Relaxed structures: ScCoTe

Films of ScCoTe with (110) faces were cut to different thicknesses. Each has the bulk's composition, and bare surfaces. Indices refer to the conventional cell of the ordered crystal (F-43m). The in-plane lattice was held at the bulk's, and all atoms relaxed.

ScCoTe (F-43m), relaxed in PBE (VASP):
{"group": "F-43m", "cell": {"a": 6.059}, "sites": [["Co", "4d", 0.25, 0.25, 0.75], ["Sc", "4a", 0, 0, 0], ["Te", "4b", 0, 0, 0.5]]}

The (110) surface of ScCoTe (F-43m), 4.3 Å film, relaxed in PBE (VASP):
6
Lattice="6.059 0 0 0 4.2844 0 0 0 15.1422" pbc="T T F"
Te 0.032 2.142 6.338
Sc 3.045 2.142 6.656
Co 1.468 0 6.762
Co 4.497 2.142 8.38
Sc 0.015 0 8.487
Te 3.061 0 8.804

The (110) surface of ScCoTe (F-43m), 6.4 Å film, relaxed in PBE (VASP):
9
Lattice="6.059 0 0 0 4.2844 0 0 0 17.2843" pbc="T T F"
Te 6.044 2.142 6.369
Sc 2.999 2.142 6.572
Co 1.524 0 6.704
Sc 0.071 0 8.642
Te 3.107 0 8.642
Co 4.467 2.142 8.642
Co 1.524 0 10.581
Sc 2.999 2.142 10.713
Te 6.044 2.142 10.915

The (110) surface of ScCoTe (F-43m), 8.6 Å film, relaxed in PBE (VASP):
12
Lattice="6.059 0 0 0 4.2844 0 0 0 19.4265" pbc="T T F"
Te 6.031 2.142 6.36
Sc 2.987 2.142 6.591
Co 1.51 0 6.717
Sc 0.047 0 8.596
Co 4.518 2.142 8.629
Te 3.084 0 8.672
Co 1.488 0 10.797
Te 0.055 2.142 10.755
Sc 3.076 2.142 10.831
Co 4.54 2.142 12.709
Sc 6.017 0 12.836
Te 3.001 0 13.066

The (110) surface of ScCoTe (F-43m), 10.7 Å film, relaxed in PBE (VASP):
15
Lattice="6.059 0 0 0 4.2844 0 0 0 21.5687" pbc="T T F"
Te 6.019 2.142 6.363
Sc 2.978 2.142 6.588
Co 1.501 0 6.714
Sc 0.05 0 8.599
Co 4.509 2.142 8.638
Te 3.084 0 8.66
Co 1.552 0 10.784
Te 0.022 2.142 10.784
Sc 3.043 2.142 10.784
Te 3.084 0 12.908
Co 4.509 2.142 12.931
Sc 0.05 0 12.969
Co 1.501 0 14.855
Sc 2.978 2.142 14.981
Te 6.019 2.142 15.205
